Relaxed structures: SnSi11

Biaxial strain was applied to SnSi11 in the (001) plane. Positive strain is tensile. The atoms and the rest of the lattice relaxed, so that the only stress is the imposed one.

SnSi11 (P-4m2), +1% biaxial strain in the (001) plane, relaxed in PBEsol (VASP):
{"group": "P-4m2", "cell": {"a": 3.945, "c": 16.453}, "sites": [["Si", "1d", 0, 0, 0.5], ["Si", "2e", 0, 0, 0.1769], ["Si", "2f", 0.5, 0.5, 0.3385], ["Si", "2g", 0, 0.5, 0.2578], ["Si", "2g", 0, 0.5, 0.5807], ["Si", "2g", 0, 0.5, 0.9027], ["Sn", "1b", 0.5, 0.5, 0]]}

SnSi11 (P-4m2), +1% biaxial strain in the (001) plane, relaxed in r2SCAN (VASP):
{"group": "P-4m2", "cell": {"a": 3.948, "c": 16.501}, "sites": [["Si", "1d", 0, 0, 0.5], ["Si", "2e", 0, 0, 0.1769], ["Si", "2f", 0.5, 0.5, 0.3385], ["Si", "2g", 0, 0.5, 0.2578], ["Si", "2g", 0, 0.5, 0.5807], ["Si", "2g", 0, 0.5, 0.9027], ["Sn", "1b", 0.5, 0.5, 0]]}

SnSi11 (P-4m2), +2% biaxial strain in the (001) plane, relaxed in PBEsol (VASP):
{"group": "P-4m2", "cell": {"a": 3.984, "c": 16.311}, "sites": [["Si", "1d", 0, 0, 0.5], ["Si", "2e", 0, 0, 0.1771], ["Si", "2f", 0.5, 0.5, 0.3385], ["Si", "2g", 0, 0.5, 0.2578], ["Si", "2g", 0, 0.5, 0.5807], ["Si", "2g", 0, 0.5, 0.9026], ["Sn", "1b", 0.5, 0.5, 0]]}

SnSi11 (P-4m2), +2% biaxial strain in the (001) plane, relaxed in r2SCAN (VASP):
{"group": "P-4m2", "cell": {"a": 3.987, "c": 16.376}, "sites": [["Si", "1d", 0, 0, 0.5], ["Si", "2e", 0, 0, 0.1769], ["Si", "2f", 0.5, 0.5, 0.3385], ["Si", "2g", 0, 0.5, 0.2578], ["Si", "2g", 0, 0.5, 0.5807], ["Si", "2g", 0, 0.5, 0.9027], ["Sn", "1b", 0.5, 0.5, 0]]}

SnSi11 (P-4m2), +3% biaxial strain in the (001) plane, relaxed in PBEsol (VASP):
{"group": "P-4m2", "cell": {"a": 4.023, "c": 16.152}, "sites": [["Si", "1d", 0, 0, 0.5], ["Si", "2e", 0, 0, 0.1773], ["Si", "2f", 0.5, 0.5, 0.3387], ["Si", "2g", 0, 0.5, 0.2581], ["Si", "2g", 0, 0.5, 0.5806], ["Si", "2g", 0, 0.5, 0.9025], ["Sn", "1b", 0.5, 0.5, 0]]}

SnSi11 (P-4m2), +3% biaxial strain in the (001) plane, relaxed in r2SCAN (VASP):
{"group": "P-4m2", "cell": {"a": 4.026, "c": 16.249}, "sites": [["Si", "1d", 0, 0, 0.5], ["Si", "2e", 0, 0, 0.177], ["Si", "2f", 0.5, 0.5, 0.3385], ["Si", "2g", 0, 0.5, 0.2578], ["Si", "2g", 0, 0.5, 0.5807], ["Si", "2g", 0, 0.5, 0.9027], ["Sn", "1b", 0.5, 0.5, 0]]}

SnSi11 (P-4m2), +3% biaxial strain in the (001) plane, other dimensions held, relaxed in PBEsol (VASP) (doubtful):
{"group": "P-4m2", "cell": {"a": 4.023, "c": 16.591}, "sites": [["Si", "1d", 0, 0, 0.5], ["Si", "2e", 0, 0, 0.1769], ["Si", "2f", 0.5, 0.5, 0.3385], ["Si", "2g", 0, 0.5, 0.2577], ["Si", "2g", 0, 0.5, 0.5807], ["Si", "2g", 0, 0.5, 0.9029], ["Sn", "1b", 0.5, 0.5, 0]]}

SnSi11 (P-4m2), +3% biaxial strain in the (001) plane, other dimensions held, relaxed in r2SCAN (VASP):
{"group": "P-4m2", "cell": {"a": 4.026, "c": 16.628}, "sites": [["Si", "1d", 0, 0, 0.5], ["Si", "2e", 0, 0, 0.1768], ["Si", "2f", 0.5, 0.5, 0.3385], ["Si", "2g", 0, 0.5, 0.2577], ["Si", "2g", 0, 0.5, 0.5807], ["Si", "2g", 0, 0.5, 0.9029], ["Sn", "1b", 0.5, 0.5, 0]]}
